Relaxed structures: Mg4ScAg

In Mg4ScAg, every Sc atom was replaced by Zr, La or Er. Each began in the structure of Mg4ScAg, and the atoms and the lattice relaxed within its symmetry.

Mg4ScAg (P4/mmm), relaxed in r2SCAN (our DFT code):
{"group": "P4/mmm", "cell": {"a": 3.31, "c": 11.627}, "sites": [["Ag", "1d", 0.5, 0.5, 0.5], ["Mg", "2g", 0, 0, 0.3615], ["Mg", "2h", 0.5, 0.5, 0.1853], ["Sc", "1a", 0, 0, 0]]}

Mg4ScAg (P4/mmm), relaxed in AM05 (VASP):
{"group": "P4/mmm", "cell": {"a": 3.291, "c": 11.634}, "sites": [["Ag", "1d", 0.5, 0.5, 0.5], ["Mg", "2g", 0, 0, 0.3611], ["Mg", "2h", 0.5, 0.5, 0.1835], ["Sc", "1a", 0, 0, 0]]}

Mg4ScAg (P4/mmm), relaxed in SCAN+rVV10 (VASP):
{"group": "P4/mmm", "cell": {"a": 3.305, "c": 11.45}, "sites": [["Ag", "1d", 0.5, 0.5, 0.5], ["Mg", "2g", 0, 0, 0.3649], ["Mg", "2h", 0.5, 0.5, 0.1854], ["Sc", "1a", 0, 0, 0]]}

Mg4ScAg (P4/mmm), relaxed in SCAN (VASP):
{"group": "P4/mmm", "cell": {"a": 3.308, "c": 11.495}, "sites": [["Ag", "1d", 0.5, 0.5, 0.5], ["Mg", "2g", 0, 0, 0.3652], ["Mg", "2h", 0.5, 0.5, 0.1853], ["Sc", "1a", 0, 0, 0]]}

Mg4ScAg (P4/mmm), relaxed in HSE06 (our DFT code):
{"group": "P4/mmm", "cell": {"a": 3.353, "c": 11.418}, "sites": [["Ag", "1d", 0.5, 0.5, 0.5], ["Mg", "2g", 0, 0, 0.3586], ["Mg", "2h", 0.5, 0.5, 0.1847], ["Sc", "1a", 0, 0, 0]]}

Mg4ZrAg (P4/mmm), relaxed in r2SCAN (our DFT code):
{"group": "P4/mmm", "cell": {"a": 3.28, "c": 11.571}, "sites": [["Ag", "1d", 0.5, 0.5, 0.5], ["Mg", "2g", 0, 0, 0.36], ["Mg", "2h", 0.5, 0.5, 0.1816], ["Zr", "1a", 0, 0, 0]]}

Mg4ZrAg (P4/mmm), relaxed in SCAN+rVV10 (VASP):
{"group": "P4/mmm", "cell": {"a": 3.27, "c": 11.446}, "sites": [["Ag", "1d", 0.5, 0.5, 0.5], ["Mg", "2g", 0, 0, 0.3635], ["Mg", "2h", 0.5, 0.5, 0.1819], ["Zr", "1a", 0, 0, 0]]}

Mg4ZrAg (P4/mmm), relaxed in SCAN (VASP):
{"group": "P4/mmm", "cell": {"a": 3.272, "c": 11.493}, "sites": [["Ag", "1d", 0.5, 0.5, 0.5], ["Mg", "2g", 0, 0, 0.3636], ["Mg", "2h", 0.5, 0.5, 0.1815], ["Zr", "1a", 0, 0, 0]]}

Mg4ZrAg (P4/mmm), relaxed in HSE06 (our DFT code):
{"group": "P4/mmm", "cell": {"a": 3.299, "c": 11.482}, "sites": [["Ag", "1d", 0.5, 0.5, 0.5], ["Mg", "2g", 0, 0, 0.3554], ["Mg", "2h", 0.5, 0.5, 0.1784], ["Zr", "1a", 0, 0, 0]]}

Mg4LaAg (P4/mmm), relaxed in PBEsol (our DFT code):
{"group": "P4/mmm", "cell": {"a": 3.369, "c": 12.129}, "sites": [["Ag", "1d", 0.5, 0.5, 0.5], ["La", "1a", 0, 0, 0], ["Mg", "2g", 0, 0, 0.371], ["Mg", "2h", 0.5, 0.5, 0.2055]]}

Mg4LaAg (P4/mmm), relaxed in AM05 (VASP):
{"group": "P4/mmm", "cell": {"a": 3.38, "c": 12.12}, "sites": [["Ag", "1d", 0.5, 0.5, 0.5], ["La", "1a", 0, 0, 0], ["Mg", "2g", 0, 0, 0.3705], ["Mg", "2h", 0.5, 0.5, 0.2058]]}

Mg4LaAg (P4/mmm), relaxed in SCAN+rVV10 (VASP):
{"group": "P4/mmm", "cell": {"a": 3.38, "c": 12.077}, "sites": [["Ag", "1d", 0.5, 0.5, 0.5], ["La", "1a", 0, 0, 0], ["Mg", "2g", 0, 0, 0.374], ["Mg", "2h", 0.5, 0.5, 0.208]]}

Mg4LaAg (P4/mmm), relaxed in SCAN (VASP):
{"group": "P4/mmm", "cell": {"a": 3.387, "c": 12.112}, "sites": [["Ag", "1d", 0.5, 0.5, 0.5], ["La", "1a", 0, 0, 0], ["Mg", "2g", 0, 0, 0.3742], ["Mg", "2h", 0.5, 0.5, 0.2079]]}

Mg4LaAg (P4/mmm), relaxed in HSE06 (our DFT code):
{"group": "P4/mmm", "cell": {"a": 3.477, "c": 11.901}, "sites": [["Ag", "1d", 0.5, 0.5, 0.5], ["La", "1a", 0, 0, 0], ["Mg", "2g", 0, 0, 0.3694], ["Mg", "2h", 0.5, 0.5, 0.2081]]}

Mg4LaAg (P4/mmm), held on the lattice of Mg4ScAg, relaxed in r2SCAN (our DFT code):
{"group": "P4/mmm", "cell": {"a": 3.312, "c": 11.616}, "sites": [["Ag", "1d", 0.5, 0.5, 0.5], ["La", "1a", 0, 0, 0], ["Mg", "2g", 0, 0, 0.368], ["Mg", "2h", 0.5, 0.5, 0.2087]]}

Mg4LaAg (P4/mmm), held on the lattice of Mg4ScAg, relaxed in PBEsol (our DFT code):
{"group": "P4/mmm", "cell": {"a": 3.284, "c": 11.631}, "sites": [["Ag", "1d", 0.5, 0.5, 0.5], ["La", "1a", 0, 0, 0], ["Mg", "2g", 0, 0, 0.3677], ["Mg", "2h", 0.5, 0.5, 0.206]]}

Mg4LaAg (P4/mmm), held on the lattice of Mg4ScAg, relaxed in SCAN+rVV10 (VASP):
{"group": "P4/mmm", "cell": {"a": 3.305, "c": 11.451}, "sites": [["Ag", "1d", 0.5, 0.5, 0.5], ["La", "1a", 0, 0, 0], ["Mg", "2g", 0, 0, 0.37], ["Mg", "2h", 0.5, 0.5, 0.2087]]}

Mg4LaAg (P4/mmm), held on the lattice of Mg4ScAg, relaxed in SCAN (VASP):
{"group": "P4/mmm", "cell": {"a": 3.308, "c": 11.496}, "sites": [["Ag", "1d", 0.5, 0.5, 0.5], ["La", "1a", 0, 0, 0], ["Mg", "2g", 0, 0, 0.3702], ["Mg", "2h", 0.5, 0.5, 0.2086]]}

Mg4LaAg (P4/mmm), held on the lattice of Mg4ScAg, relaxed in HSE06 (our DFT code):
{"group": "P4/mmm", "cell": {"a": 3.353, "c": 11.418}, "sites": [["Ag", "1d", 0.5, 0.5, 0.5], ["La", "1a", 0, 0, 0], ["Mg", "2g", 0, 0, 0.3663], ["Mg", "2h", 0.5, 0.5, 0.2085]]}
